Relaxed structures: GeSi4C5

In GeSi4C5, one Si atom in 16 (site 2 of 4) was replaced by Al, Ga or Bi. All runs used one cell of 40 atoms, in which the atoms and the lattice relaxed.

Al substituting for Si (site 2 of 4) in GeSi4C5 (P3m1), 1 in 16, relaxed in PBE:
{"group": "P3m1", "cell": {"a": 6.262, "c": 12.866}, "sites": [["Al", "1a", 0, 0, 0.7965], ["C", "1a", 0, 0, 0.5496], ["C", "1a", 0, 0, 0.9499], ["C", "1b", "1/3", "2/3", 0.3533], ["C", "1c", "2/3", "1/3", 0.1559], ["C", "1c", "2/3", "1/3", 0.747], ["C", "3d", 0.0007, 0.5003, 0.9434], ["C", "3d", 0.1675, 0.3349, 0.1574], ["C", "3d", 0.173, 0.3459, 0.7445], ["C", "3d", 0.3334, 0.1667, 0.3523], ["C", "3d", 0.5005, 0.001, 0.5483], ["Ge", "1c", "2/3", "1/3", 0.9999], ["Ge", "3d", 0.1666, 0.3332, 0.0018], ["Si", "1a", 0, 0, 0.4015], ["Si", "1b", "1/3", "2/3", 0.206], ["Si", "1c", "2/3", "1/3", 0.5982], ["Si", "3d", 0.0027, 0.5014, 0.7951], ["Si", "3d", 0.1677, 0.3355, 0.5987], ["Si", "3d", 0.3333, 0.1666, 0.2047], ["Si", "3d", 0.5002, 0.0004, 0.4013]]}

Ga substituting for Si (site 2 of 4) in GeSi4C5 (P3m1), 1 in 16, relaxed in PBE:
{"group": "P3m1", "cell": {"a": 6.264, "c": 12.879}, "sites": [["C", "1a", 0, 0, 0.5494], ["C", "1a", 0, 0, 0.9522], ["C", "1b", "1/3", "2/3", 0.3533], ["C", "1c", "2/3", "1/3", 0.1559], ["C", "1c", "2/3", "1/3", 0.7469], ["C", "3d", 0.0006, 0.5003, 0.9434], ["C", "3d", 0.1676, 0.3352, 0.1576], ["C", "3d", 0.1742, 0.3484, 0.7438], ["C", "3d", 0.3334, 0.1667, 0.3521], ["C", "3d", 0.5006, 0.0011, 0.548], ["Ga", "1a", 0, 0, 0.7985], ["Ge", "1c", "2/3", "1/3", 0.9998], ["Ge", "3d", 0.1672, 0.3344, 0.0022], ["Si", "1a", 0, 0, 0.4013], ["Si", "1b", "1/3", "2/3", 0.2062], ["Si", "1c", "2/3", "1/3", 0.598], ["Si", "3d", 0.002, 0.501, 0.7954], ["Si", "3d", 0.1678, 0.3356, 0.598], ["Si", "3d", 0.3334, 0.1667, 0.2046], ["Si", "3d", 0.5003, 0.0005, 0.401]]}

Bi substituting for Si (site 2 of 4) in GeSi4C5 (P3m1), 1 in 16, relaxed in PBE:
{"group": "P3m1", "cell": {"a": 6.323, "c": 12.94}, "sites": [["Bi", "1a", 0, 0, 0.8], ["C", "1a", 0, 0, 0.5502], ["C", "1a", 0, 0, 0.9702], ["C", "1b", "1/3", "2/3", 0.3551], ["C", "1c", "2/3", "1/3", 0.1558], ["C", "1c", "2/3", "1/3", 0.7462], ["C", "3d", 0.001, 0.5005, 0.9432], ["C", "3d", 0.1688, 0.3376, 0.1603], ["C", "3d", 0.1855, 0.371, 0.7386], ["C", "3d", 0.3331, 0.1665, 0.3521], ["C", "3d", 0.5013, 0.0027, 0.5462], ["Ge", "1c", "2/3", "1/3", 0.9995], ["Ge", "3d", 0.171, 0.342, 0.0067], ["Si", "1a", 0, 0, 0.4006], ["Si", "1b", "1/3", "2/3", 0.2097], ["Si", "1c", "2/3", "1/3", 0.5955], ["Si", "3d", 0.0021, 0.5011, 0.7946], ["Si", "3d", 0.17, 0.34, 0.5923], ["Si", "3d", 0.3343, 0.1671, 0.2054], ["Si", "3d", 0.5007, 0.0014, 0.3997]]}
